Relaxed structures: Fe2Pt3Pd3

Biaxial strain was applied to Fe2Pt3Pd3 in the (001) plane. Positive strain is tensile. The atoms and the rest of the lattice relaxed, so that the only stress is the imposed one.

Fe2Pt3Pd3 (P4mm), -0.75% biaxial strain in the (001) plane, spin-polarized, relaxed in PBE (VASP):
{"group": "P4mm", "cell": {"a": 3.868, "c": 7.87}, "sites": [["Fe", "1a", 0, 0, 0.0002], ["Fe", "1a", 0, 0, 0.4989], ["Pd", "1b", 0.5, 0.5, 0.5012], ["Pd", "2c", 0, 0.5, 0.7499], ["Pt", "1b", 0.5, 0.5, 0.9989], ["Pt", "2c", 0, 0.5, 0.2505]]}

Fe2Pt3Pd3 (P4mm), -1.5% biaxial strain in the (001) plane, spin-polarized, relaxed in PBE (VASP):
{"group": "P4mm", "cell": {"a": 3.839, "c": 7.943}, "sites": [["Fe", "1a", 0, 0, 0.0001], ["Fe", "1a", 0, 0, 0.499], ["Pd", "1b", 0.5, 0.5, 0.5012], ["Pd", "2c", 0, 0.5, 0.7499], ["Pt", "1b", 0.5, 0.5, 0.999], ["Pt", "2c", 0, 0.5, 0.2505]]}

Fe2Pt3Pd3 (P4mm), -2.25% biaxial strain in the (001) plane, spin-polarized, relaxed in PBE (VASP):
{"group": "P4mm", "cell": {"a": 3.809, "c": 8.016}, "sites": [["Fe", "1a", 0, 0, 0.499], ["Fe", "1a", 0, 0, 0], ["Pd", "1b", 0.5, 0.5, 0.5011], ["Pd", "2c", 0, 0.5, 0.7499], ["Pt", "1b", 0.5, 0.5, 0.9991], ["Pt", "2c", 0, 0.5, 0.2505]]}

Fe2Pt3Pd3 (P4mm), -2.25% biaxial strain in the (001) plane, other dimensions held, spin-polarized, relaxed in PBE (VASP):
{"group": "P4mm", "cell": {"a": 3.809, "c": 7.797}, "sites": [["Fe", "1a", 0, 0, 0.4999], ["Fe", "1a", 0, 0, 0.9994], ["Pd", "1b", 0.5, 0.5, 0.5017], ["Pd", "2c", 0, 0.5, 0.7495], ["Pt", "1b", 0.5, 0.5, 0.9985], ["Pt", "2c", 0, 0.5, 0.2508]]}
